Relaxed structures: TiCo3Al2

Films of TiCo3Al2 with (010) faces were cut to different thicknesses. Each has the bulk's composition, and bare surfaces. Indices refer to the conventional cell of the ordered crystal (Cmmm). On the cubic axes of the simpler crystal in which Al and Ti aren't told apart, (010) is of the type {110}. The in-plane lattice was held at the bulk's, and all atoms relaxed.

The (010) surface of TiCo3Al2 (Cmmm), 6.1 Å film, spin-polarized, relaxed in r2SCAN:
12
Lattice="5.7398 0 0 0 4.0819 0 0 0 17.0923" pbc="T T F"
Al 2.87 2.041 6.434
Ti 0 2.041 6.512
Co 1.483 0 6.608
Co 4.257 0 6.608
Al 0 0 8.546
Al 2.87 0 8.546
Co 1.428 2.041 8.546
Co 4.312 2.041 8.546
Co 1.483 0 10.484
Co 4.257 0 10.484
Ti 0 2.041 10.58
Al 2.87 2.041 10.658

The (010) surface of TiCo3Al2 (Cmmm), 6.1 Å film, spin-polarized, relaxed in PBEsol:
12
Lattice="5.6803 0 0 0 4.0671 0 0 0 17.0923" pbc="T T F"
Al 2.84 2.034 6.368
Ti 0 2.034 6.504
Co 1.483 0 6.651
Co 4.197 0 6.651
Al 0 0 8.546
Al 2.84 0 8.546
Co 1.416 2.034 8.546
Co 4.264 2.034 8.546
Co 1.483 0 10.441
Co 4.197 0 10.441
Ti 0 2.034 10.588
Al 2.84 2.034 10.724

The (010) surface of TiCo3Al2 (Cmmm), 12.2 Å film, spin-polarized, relaxed in r2SCAN:
24
Lattice="5.7398 0 0 0 4.0819 0 0 0 23.1944" pbc="T T F"
Al 2.87 2.041 6.402
Ti 0 2.041 6.498
Co 1.494 0 6.611
Co 4.246 0 6.611
Al 0 0 8.52
Co 1.452 2.041 8.512
Co 4.288 2.041 8.512
Al 2.87 0 8.592
Ti 0 2.041 10.514
Co 1.421 0 10.585
Co 4.318 0 10.585
Al 2.87 2.041 10.594
Al 2.87 0 12.601
Co 1.421 2.041 12.609
Co 4.318 2.041 12.609
Ti 0 0 12.68
Al 2.87 2.041 14.602
Co 1.452 0 14.683
Co 4.288 0 14.683
Al 0 2.041 14.674
Co 1.494 2.041 16.583
Co 4.246 2.041 16.583
Ti 0 0 16.696
Al 2.87 0 16.792

The (010) surface of TiCo3Al2 (Cmmm), 12.2 Å film, spin-polarized, relaxed in PBEsol:
24
Lattice="5.6803 0 0 0 4.0671 0 0 0 23.1944" pbc="T T F"
Al 2.84 2.034 6.336
Ti 0 2.034 6.485
Co 1.496 0 6.689
Co 4.184 0 6.689
Al 0 0 8.536
Co 1.436 2.034 8.54
Co 4.244 2.034 8.54
Al 2.84 0 8.618
Ti 0 2.034 10.505
Co 1.407 0 10.612
Co 4.273 0 10.612
Al 2.84 2.034 10.587
Al 2.84 0 12.607
Co 1.407 2.034 12.582
Co 4.273 2.034 12.582
Ti 0 0 12.689
Al 2.84 2.034 14.576
Co 1.436 0 14.655
Co 4.244 0 14.655
Al 0 2.034 14.659
Co 1.496 2.034 16.505
Co 4.184 2.034 16.505
Ti 0 0 16.71
Al 2.84 0 16.858

The (010) surface of TiCo3Al2 (Cmmm), 18.3 Å film, spin-polarized, relaxed in r2SCAN:
36
Lattice="5.7398 0 0 0 4.0819 0 0 0 29.2965" pbc="T T F"
Al 2.87 2.041 6.384
Ti 0 2.041 6.489
Co 1.494 0 6.616
Co 4.246 0 6.616
Al 0 0 8.514
Co 1.452 2.041 8.508
Co 4.287 2.041 8.508
Al 2.87 0 8.583
Ti 0 2.041 10.509
Co 1.424 0 10.569
Co 4.316 0 10.569
Al 2.87 2.041 10.583
Al 2.87 0 12.596
Co 1.429 2.041 12.589
Co 4.311 2.041 12.589
Ti 0 0 12.665
Co 1.461 0 14.648
Co 4.279 0 14.648
Al 0 2.041 14.648
Al 2.87 2.041 14.648
Ti 0 0 16.632
Al 2.87 0 16.701
Co 1.429 2.041 16.707
Co 4.311 2.041 16.707
Co 1.424 0 18.727
Co 4.316 0 18.727
Al 2.87 2.041 18.713
Ti 0 2.041 18.787
Al 2.87 0 20.713
Al 0 0 20.783
Co 1.452 2.041 20.788
Co 4.287 2.041 20.788
Co 1.494 0 22.681
Co 4.246 0 22.681
Ti 0 2.041 22.808
Al 2.87 2.041 22.913

The (010) surface of TiCo3Al2 (Cmmm), 18.3 Å film, spin-polarized, relaxed in PBEsol:
36
Lattice="5.6803 0 0 0 4.0671 0 0 0 29.2965" pbc="T T F"
Al 2.84 2.034 6.337
Ti 0 2.034 6.487
Co 1.495 0 6.688
Co 4.186 0 6.688
Al 0 0 8.536
Co 1.437 2.034 8.541
Co 4.244 2.034 8.541
Al 2.84 0 8.617
Ti 0 2.034 10.51
Co 1.407 0 10.61
Co 4.274 0 10.61
Al 2.84 2.034 10.594
Al 2.84 0 12.607
Co 1.411 2.034 12.602
Co 4.269 2.034 12.602
Ti 0 0 12.668
Co 1.448 0 14.648
Co 4.232 0 14.648
Al 0 2.034 14.648
Al 2.84 2.034 14.648
Ti 0 0 16.628
Al 2.84 0 16.69
Co 1.411 2.034 16.694
Co 4.269 2.034 16.694
Co 1.407 0 18.686
Co 4.274 0 18.686
Al 2.84 2.034 18.703
Ti 0 2.034 18.786
Al 2.84 0 20.68
Al 0 0 20.76
Co 1.437 2.034 20.755
Co 4.244 2.034 20.755
Co 1.495 0 22.608
Co 4.186 0 22.608
Ti 0 2.034 22.81
Al 2.84 2.034 22.959
